Mg5RhZn (P4/mmm)

This crystal was built from Mg5RhAg (P4/mmm) by replacing Ag by Zn.

The geometry is from r2SCAN (our DFT code, 500 eV cutoff) under symmetry constraints. Values from the hybrid HSE06 (our DFT code), PBEsol (our DFT code) and the machine-learned potential PET-OMAD-S follow a separate relaxation.

Computing times, on virtual CPUs of a shared AMD EPYC server
Method | k-points | One run
r2SCAN (our DFT code) | 9×9×6 | 44 s on 1 CPU
r2SCAN (VASP) | 9×9×6 | not given
PBEsol (our DFT code) | 9×9×6 | 26 s on 1 CPU
r2SCAN+SOC (our DFT code) | 9×9×6 | 46 s on 2 CPUs
TM (VASP) | 9×9×6 | not given
HSE12s (our DFT code) | 7×7×5 | 68 s on 4 CPUs
HSE06 (our DFT code) | 7×7×5 | 47 s on 4 CPUs
PET-OMAD-S | n/a | under 1 s on 1 CPU
PBEsol+DMFT (w2dynamics) | 8×8×6 | not given
One run is the wall time to compute the 7-atom cell from scratch, at fixed geometry with those k-points, plus any analysis of its bands, orbitals and charges, which differs between methods. DMFT's k-points and times are for primitive cells, which can have fewer atoms, and one run covers its bands and all the iterations of its loop.

A machine-learned potential finds that this structure, once disturbed, distorts and gains at least 6 meV per atom. HSE06 tends to make a metal's bands too wide and its moments too large, so a GGA is often nearer to measurement. The density of states is a broadened average over interpolated bands, and can be 20% or more from the value at the Fermi level itself.

{"space_group": "P4/mmm (No. 123)", "abc_angstrom": [4.536, 4.536, 6.64], "angles": [90, 90, 90], "sites": [["Mg", "1a", 0, 0, 0], ["Mg", "4i", 0, 0.5, 0.2864], ["Rh", "1b", 0, 0, 0.5], ["Zn", "1c", 0.5, 0.5, 0]]}

Property | r2SCAN | HSE06 | PBEsol | PET-OMAD-S
Formation energy (eV/atom) | −0.169 | −0.214 | −0.140 | −0.148
Volume per atom (Å³) | 19.51 | 19.79 | 19.39 | 19.39
Bulk modulus (GPa) | 56 | 53 | 55 | 52
Density of states at E_F (states/eV per atom) | 0.40 | 0.37 | 0.43 | n/a
Shear modulus (GPa) | 28 | n/a | 27 | 26
Debye temperature from elasticity (K) | 346 | n/a | 339 | 337
Highest phonon at Γ (cm⁻¹) | n/a | 292 | 301 | 297

It has no band gap in r2SCAN. It has none in HSE12s or HSE06 either. Dynamical mean-field theory (PBEsol+DMFT in w2dynamics; U = 4.5 eV and J = 0.67 eV on Rh d) describes the paramagnet at 600 K. Such results depend on U and J. The paramagnet is a Fermi liquid. It has a mass enhancement of 1.0 and no large unscreened d moment.

At 0 K, PBEsol finds no imaginary vibration at the zone centre, though PET-OMAD-S finds it unstable, with imaginary vibration in a supercell of 56 atoms (down to 44i cm⁻¹).